Relaxed structures: Hg4ZnSe2Te3

In Hg4ZnSe2Te3, every Zn atom was replaced by Be, Mg, Cd or Pb. Each began in the structure of Hg4ZnSe2Te3, and the atoms and the lattice relaxed within its symmetry.

Hg4ZnSe2Te3 (R3m), relaxed in GAM (VASP):
{"group": "R3m", "cell": {"a": 4.635, "c": 56.795}, "sites": [["Hg", "3a", 0, 0, 0.2024], ["Hg", "3a", 0, 0, 0.401], ["Hg", "3a", 0, 0, 0.8051], ["Hg", "3a", 0, 0, 0.9966], ["Se", "3a", 0, 0, 0.2512], ["Se", "3a", 0, 0, 0.8534], ["Te", "3a", 0, 0, 0.0479], ["Te", "3a", 0, 0, 0.4522], ["Te", "3a", 0, 0, 0.6439], ["Zn", "3a", 0, 0, 0.5961]]}

Hg4ZnSe2Te3 (R3m), relaxed in WC (SIESTA):
{"group": "R3m", "cell": {"a": 4.482, "c": 55.052}, "sites": [["Hg", "3a", 0, 0, 0.2025], ["Hg", "3a", 0, 0, 0.4012], ["Hg", "3a", 0, 0, 0.8056], ["Hg", "3a", 0, 0, 0.9965], ["Se", "3a", 0, 0, 0.2515], ["Se", "3a", 0, 0, 0.854], ["Te", "3a", 0, 0, 0.0478], ["Te", "3a", 0, 0, 0.4523], ["Te", "3a", 0, 0, 0.6436], ["Zn", "3a", 0, 0, 0.595]]}

Hg4BeSe2Te3 (R3m), unstable to distortion according to a learned potential, relaxed in PBEsol (VASP):
{"group": "R3m", "cell": {"a": 4.375, "c": 54.167}, "sites": [["Be", "3a", 0, 0, 0.5963], ["Hg", "3a", 0, 0, 0.2047], ["Hg", "3a", 0, 0, 0.4007], ["Hg", "3a", 0, 0, 0.8063], ["Hg", "3a", 0, 0, 0.995], ["Se", "3a", 0, 0, 0.2539], ["Se", "3a", 0, 0, 0.8547], ["Te", "3a", 0, 0, 0.046], ["Te", "3a", 0, 0, 0.4518], ["Te", "3a", 0, 0, 0.6406]]}

Hg4BeSe2Te3 (R3m), unstable to distortion according to a learned potential, relaxed in GAM (VASP):
{"group": "R3m", "cell": {"a": 4.564, "c": 56.154}, "sites": [["Be", "3a", 0, 0, 0.4026], ["Hg", "3a", 0, 0, 0.0053], ["Hg", "3a", 0, 0, 0.1941], ["Hg", "3a", 0, 0, 0.5997], ["Hg", "3a", 0, 0, 0.7952], ["Se", "3a", 0, 0, 0.1455], ["Se", "3a", 0, 0, 0.746], ["Te", "3a", 0, 0, 0.3594], ["Te", "3a", 0, 0, 0.5482], ["Te", "3a", 0, 0, 0.954]]}

Hg4MgSe2Te3 (R3m), relaxed in PBEsol (VASP):
{"group": "R3m", "cell": {"a": 4.489, "c": 54.665}, "sites": [["Hg", "3a", 0, 0, 0.2009], ["Hg", "3a", 0, 0, 0.4013], ["Hg", "3a", 0, 0, 0.8047], ["Hg", "3a", 0, 0, 0.9978], ["Mg", "3a", 0, 0, 0.5942], ["Se", "3a", 0, 0, 0.2504], ["Se", "3a", 0, 0, 0.8534], ["Te", "3a", 0, 0, 0.0491], ["Te", "3a", 0, 0, 0.4526], ["Te", "3a", 0, 0, 0.6457]]}

Hg4MgSe2Te3 (R3m), relaxed in GAM (VASP):
{"group": "R3m", "cell": {"a": 4.656, "c": 57.038}, "sites": [["Hg", "3a", 0, 0, 0.2017], ["Hg", "3a", 0, 0, 0.4011], ["Hg", "3a", 0, 0, 0.8046], ["Hg", "3a", 0, 0, 0.9973], ["Mg", "3a", 0, 0, 0.5948], ["Se", "3a", 0, 0, 0.2509], ["Se", "3a", 0, 0, 0.8533], ["Te", "3a", 0, 0, 0.0488], ["Te", "3a", 0, 0, 0.4526], ["Te", "3a", 0, 0, 0.645]]}

Hg4CdSe2Te3 (R3m), relaxed in r2SCAN (VASP):
{"group": "R3m", "cell": {"a": 4.54, "c": 55.481}, "sites": [["Cd", "3a", 0, 0, 0.4047], ["Hg", "3a", 0, 0, 0.0014], ["Hg", "3a", 0, 0, 0.1957], ["Hg", "3a", 0, 0, 0.5984], ["Hg", "3a", 0, 0, 0.8001], ["Se", "3a", 0, 0, 0.1473], ["Se", "3a", 0, 0, 0.7513], ["Te", "3a", 0, 0, 0.3533], ["Te", "3a", 0, 0, 0.5474], ["Te", "3a", 0, 0, 0.9504]]}

Hg4CdSe2Te3 (R3m), relaxed in PBEsol (VASP):
{"group": "R3m", "cell": {"a": 4.5, "c": 55.032}, "sites": [["Cd", "3a", 0, 0, 0.4047], ["Hg", "3a", 0, 0, 0.0013], ["Hg", "3a", 0, 0, 0.1957], ["Hg", "3a", 0, 0, 0.5984], ["Hg", "3a", 0, 0, 0.8001], ["Se", "3a", 0, 0, 0.1474], ["Se", "3a", 0, 0, 0.7513], ["Te", "3a", 0, 0, 0.3533], ["Te", "3a", 0, 0, 0.5475], ["Te", "3a", 0, 0, 0.9504]]}

Hg4CdSe2Te3 (R3m), relaxed in GAM (VASP):
{"group": "R3m", "cell": {"a": 4.694, "c": 57.413}, "sites": [["Cd", "3a", 0, 0, 0.5957], ["Hg", "3a", 0, 0, 0.2003], ["Hg", "3a", 0, 0, 0.4014], ["Hg", "3a", 0, 0, 0.804], ["Hg", "3a", 0, 0, 0.9985], ["Se", "3a", 0, 0, 0.2489], ["Se", "3a", 0, 0, 0.8523], ["Te", "3a", 0, 0, 0.0496], ["Te", "3a", 0, 0, 0.4525], ["Te", "3a", 0, 0, 0.6469]]}

Hg4PbSe2Te3 (R3m), unstable to distortion according to a learned potential, relaxed in PBEsol (VASP):
{"group": "R3m", "cell": {"a": 4.553, "c": 57.399}, "sites": [["Hg", "3a", 0, 0, 0.1975], ["Hg", "3a", 0, 0, 0.5968], ["Hg", "3a", 0, 0, 0.8056], ["Hg", "3a", 0, 0, 0.9961], ["Pb", "3a", 0, 0, 0.4038], ["Se", "3a", 0, 0, 0.1507], ["Se", "3a", 0, 0, 0.7581], ["Te", "3a", 0, 0, 0.3469], ["Te", "3a", 0, 0, 0.5475], ["Te", "3a", 0, 0, 0.9469]]}

Hg4PbSe2Te3 (R3m), unstable to distortion according to a learned potential, relaxed in GAM (VASP):
{"group": "R3m", "cell": {"a": 4.757, "c": 59.668}, "sites": [["Hg", "3a", 0, 0, 0.0031], ["Hg", "3a", 0, 0, 0.1953], ["Hg", "3a", 0, 0, 0.4029], ["Hg", "3a", 0, 0, 0.8023], ["Pb", "3a", 0, 0, 0.5958], ["Se", "3a", 0, 0, 0.2431], ["Se", "3a", 0, 0, 0.8495], ["Te", "3a", 0, 0, 0.0528], ["Te", "3a", 0, 0, 0.4526], ["Te", "3a", 0, 0, 0.6525]]}

Hg4PbSe2Te3 (R3m), unstable to distortion according to a learned potential, relaxed in WC (SIESTA):
{"group": "R3m", "cell": {"a": 4.601, "c": 57.694}, "sites": [["Hg", "3a", 0, 0, 0.1972], ["Hg", "3a", 0, 0, 0.5969], ["Hg", "3a", 0, 0, 0.8054], ["Hg", "3a", 0, 0, 0.9966], ["Pb", "3a", 0, 0, 0.4038], ["Se", "3a", 0, 0, 0.1504], ["Se", "3a", 0, 0, 0.7579], ["Te", "3a", 0, 0, 0.3473], ["Te", "3a", 0, 0, 0.5474], ["Te", "3a", 0, 0, 0.9471]]}

Hg4CdSe2Te3 (R3m), held on the lattice of Hg4ZnSe2Te3, relaxed in r2SCAN (VASP):
{"group": "R3m", "cell": {"a": 4.47, "c": 55.028}, "sites": [["Cd", "3a", 0, 0, 0.5952], ["Hg", "3a", 0, 0, 0.2], ["Hg", "3a", 0, 0, 0.4018], ["Hg", "3a", 0, 0, 0.8046], ["Hg", "3a", 0, 0, 0.9987], ["Se", "3a", 0, 0, 0.2486], ["Se", "3a", 0, 0, 0.8527], ["Te", "3a", 0, 0, 0.0494], ["Te", "3a", 0, 0, 0.4525], ["Te", "3a", 0, 0, 0.6464]]}

Hg4CdSe2Te3 (R3m), held on the lattice of Hg4ZnSe2Te3, relaxed in PBEsol (VASP):
{"group": "R3m", "cell": {"a": 4.436, "c": 54.549}, "sites": [["Cd", "3a", 0, 0, 0.4048], ["Hg", "3a", 0, 0, 0.0013], ["Hg", "3a", 0, 0, 0.1954], ["Hg", "3a", 0, 0, 0.5982], ["Hg", "3a", 0, 0, 0.8001], ["Se", "3a", 0, 0, 0.1472], ["Se", "3a", 0, 0, 0.7513], ["Te", "3a", 0, 0, 0.3536], ["Te", "3a", 0, 0, 0.5475], ["Te", "3a", 0, 0, 0.9506]]}

Hg4CdSe2Te3 (R3m), held on the lattice of Hg4ZnSe2Te3, relaxed in GAM (VASP):
{"group": "R3m", "cell": {"a": 4.634, "c": 56.803}, "sites": [["Cd", "3a", 0, 0, 0.5956], ["Hg", "3a", 0, 0, 0.2002], ["Hg", "3a", 0, 0, 0.4015], ["Hg", "3a", 0, 0, 0.8041], ["Hg", "3a", 0, 0, 0.9985], ["Se", "3a", 0, 0, 0.2489], ["Se", "3a", 0, 0, 0.8524], ["Te", "3a", 0, 0, 0.0495], ["Te", "3a", 0, 0, 0.4525], ["Te", "3a", 0, 0, 0.6468]]}
